Relaxed structures: Ce2InGe2

One point defect at a time was put into Ce2InGe2: In vacancy; Ce vacancy; Ce interstitial. The perfect cell has 30 atoms. Its lattice was held, and the atoms relaxed.

A neutral In vacancy in Ce2InGe2 (P4/mbm), 30-atom cell, spin-polarized, relaxed in PBEsol:
{"group": "P4/m", "cell": {"a": 7.328, "c": 12.992}, "sites": [["Ce", "4k", 0.1769, 0.6804, 0.5], ["Ce", "8l", 0.1796, 0.6768, 0.1652], ["Ge", "4j", 0.114, 0.3709, 0], ["Ge", "8l", 0.1218, 0.3788, 0.3328], ["In", "1c", 0.5, 0.5, 0], ["In", "2g", 0, 0, 0.3254], ["In", "2h", 0.5, 0.5, 0.3335]]}

A neutral Ce vacancy in Ce2InGe2 (P4/mbm), 30-atom cell, spin-polarized, relaxed in PBEsol:
{"group": "Amm2", "cell": {"a": 12.992, "b": 10.363, "c": 10.363}, "sites": [["Ce", "2a", 0, 0, 0.3273], ["Ce", "4c", 0.3338, 0, 0.6791], ["Ce", "4c", 0.3346, 0, 0.3235], ["Ce", "4d", 0, 0.1764, 0.9978], ["Ce", "8f", 0.3321, 0.1784, 0.0004], ["Ge", "2b", 0.5, 0, 0.1218], ["Ge", "2b", 0.5, 0, 0.8779], ["Ge", "4c", 0.162, 0, 0.8804], ["Ge", "4c", 0.1667, 0, 0.1242], ["Ge", "4e", 0.5, 0.1218, 0.5034], ["Ge", "8f", 0.1655, 0.1218, 0.4961], ["In", "4e", 0.5, 0.2496, 0.2515], ["In", "8f", 0.1612, 0.2458, 0.7472]]}
